Relaxed structures: TiO2

In TiO2, every Ti atom was replaced by Ge or Zr. Each began in the structure of TiO2, and the atoms and the lattice relaxed within its symmetry.

GeO2 (C2/m), relaxed in PBE:
{"group": "C2/m", "cell": {"a": 11.334, "b": 3.738, "c": 6.644, "beta": 105.52}, "sites": [["Ge", "4i", 0.1081, 0, 0.6997], ["Ge", "4i", 0.1813, 0, 0.2347], ["O", "4i", 0.0655, 0, 0.3857], ["O", "4i", 0.1105, 0, 0.9705], ["O", "4i", 0.1457, 0.5, 0.6963], ["O", "4i", 0.2208, 0.5, 0.2927]]}

GeO2 (C2/m), held on the lattice of TiO2, relaxed in PBE:
{"group": "C2/m", "cell": {"a": 12.269, "b": 3.755, "c": 6.625, "beta": 106.99}, "sites": [["Ge", "4i", 0.1117, 0, 0.6979], ["Ge", "4i", 0.1806, 0, 0.2417], ["O", "4i", 0.0644, 0, 0.3871], ["O", "4i", 0.1091, 0, 0.971], ["O", "4i", 0.1544, 0.5, 0.7064], ["O", "4i", 0.2241, 0.5, 0.3015]]}
